Monoclinic MoWCoNi2Si4 from first principles

This crystal was modelled from W2CoNi2Si4 (Imm2; itself made from NiSi2 by substitution) by replacing 50% of the W by Mo in an ordered pattern, then rearranging the Mo and W atoms into a pattern of space group C2.

The geometry is from r2SCAN (our DFT code, 500 eV cutoff) under symmetry constraints. Single-point runs followed with the hybrid HSE06 (our DFT code).

Computing times, on virtual CPUs of a shared AMD EPYC server
Method | k-points | One run
r2SCAN (our DFT code) | 5×6×6 | 4.8 min on 1 CPU
r2SCAN (VASP) | 5×6×6 | not given
r2SCAN+rVV10 (our DFT code) | 5×6×6 | 80 s on 2 CPUs
HSE06 (our DFT code) | 5×6×6 | 2 min on 12 CPUs
HSEsol+SOC (our DFT code) | 5×6×6 | 13 min on 16 CPUs
One run is the wall time to compute the 18-atom cell from scratch, at fixed geometry with those k-points, plus any analysis of its bands, orbitals and charges, which differs between methods.

The properties listed below are for a state with no moment on Co or Ni. HSE06 tends to make a metal's bands too wide and its moments too large, so a GGA is often nearer to measurement. The density of states is a broadened average over interpolated bands, and can be 20% or more from the value at the Fermi level itself. The k-mesh alone can make changes of about 3% in the density of states, so its trend here is hardly resolved.

The crystal is monoclinic (C2). Its primitive cell in POSCAR format:
MoWCoNi2Si4
1.0
-3.6871 5.5801 -0.0001
-3.6845 -5.5784 0.0001
1.8422 2.7893 6.0802
Si Co Ni Mo W
8 2 4 2 2
Direct
0.3825 0.1171 0.0003
0.8813 0.6194 0.0006
0.6209 0.8791 0.0006
0.1197 0.381 0.0003
0.3749 0.4513 0.666
0.8814 0.958 0.6657
0.1272 0.7126 0.666
0.6208 0.2056 0.6657
0.5033 0.8436 0.6938
0.9989 0.348 0.6938
0.0014 0.9843 0.9674
0.5008 0.4809 0.9674
0.9962 0.6633 0.3371
0.506 0.1717 0.3371
0.3902 0.7741 0.331
0.1119 0.0548 0.331
0.895 0.2747 0.3376
0.6071 0.5607 0.3376

Property | Method and value
Formation energy (eV/atom) | r2SCAN gives −0.068
Volume per atom (Å³) | r2SCAN gives 13.89
Density of states within 0.4 eV of E_F (states/eV per atom) | r2SCAN gives 0.45, HSE06 gives 0.31

It has no band gap in r2SCAN. It has none in HSE06 or HSEsol+SOC either. The machine-learned potential SevenNet-l3i5 has no result, as it relaxes the crystal to another structure.